Relaxed structures: BaTiO3

One point defect at a time was put into BaTiO3: O interstitial; Ti interstitial; H interstitial. The perfect cell has 35 atoms. Its lattice was held, and the atoms relaxed.

A neutral O interstitial in BaTiO3 (R3m), 35-atom cell, relaxed in PBE:
36
Lattice="0 0 7.0696 5.7265 6.6124 2.3565 -2.8633 8.2655 -2.3565" pbc="T T T"
O -1.367 7.563 -0.262
O -0.074 4.962 -0.015
Ba -0.039 9.944 0.039
O 1.402 12.284 0.032
Ti -0.077 3.451 1.283
Ti 2.845 8.26 1.308
O 2.848 6.609 2.248
O 1.427 9.046 2.25
O -0.051 1.689 2.283
O 1.33 4.11 2.276
O 4.221 9.066 2.29
O -1.519 9.167 2.265
Ba 2.778 11.49 2.347
Ba 0.051 6.658 2.404
Ba 5.686 6.66 2.391
Ti -0.053 0.278 3.549
Ti 2.864 4.969 3.691
Ti -0.056 9.944 3.68
O 3.333 13.33 3.963
O 1.423 5.754 4.619
O 4.199 5.818 4.625
O -0.026 8.255 4.575
O 1.35 10.663 4.647
O 2.822 3.345 4.679
O -1.485 5.681 4.689
Ba 2.791 8.277 4.735
O 4.252 10.724 4.676
Ba -0.01 3.361 4.78
O 2.474 13.181 5.115
Ti -0.041 6.676 5.979
Ti 2.834 11.496 6.13
O 1.423 2.453 7.008
O 1.371 7.385 6.965
O 4.275 7.487 6.962
O 2.806 9.858 7.028
Ba 2.76 4.964 7.108

A neutral Ti interstitial in BaTiO3 (R3m), 35-atom cell, spin-polarized, relaxed in PBE:
36
Lattice="0 0 7.0696 5.7265 6.6124 2.3565 -2.8633 8.2655 -2.3565" pbc="T T T"
Ba -2.433 8.528 -2.015
O 1.4 12.436 -0.127
O -0.083 4.951 -0.05
O -1.401 7.451 0.033
Ba 0.064 9.986 -0.025
Ti -0.043 3.378 1.181
Ti -2.749 8.326 1.174
Ti 2.839 8.355 1.167
O 2.894 6.578 2.246
O -0.009 11.534 2.223
O 1.382 4.141 2.266
Ba 0.023 6.611 2.321
O -1.432 9.056 2.331
O 1.438 9.077 2.291
O 4.257 9.079 2.331
Ba 2.863 11.624 2.327
O -0.001 1.678 2.413
Ti 2.847 4.947 3.53
Ti 0.104 9.883 3.503
O 1.387 5.768 4.606
O 4.241 5.754 4.62
O 1.434 10.729 4.618
Ba -0.038 3.263 4.664
O -1.47 5.798 4.66
Ba 2.885 8.224 4.685
O 0.077 8.269 4.67
O 4.278 10.76 4.686
O 2.794 13.246 4.701
Ti 0.032 6.63 5.871
Ti 2.949 11.524 5.871
Ba 2.441 4.702 6.67
O 1.433 2.476 7.021
O 1.425 7.411 6.999
O 2.865 9.922 7.028
O 4.298 7.383 7.073
Ti 4.3 5.793 8.207
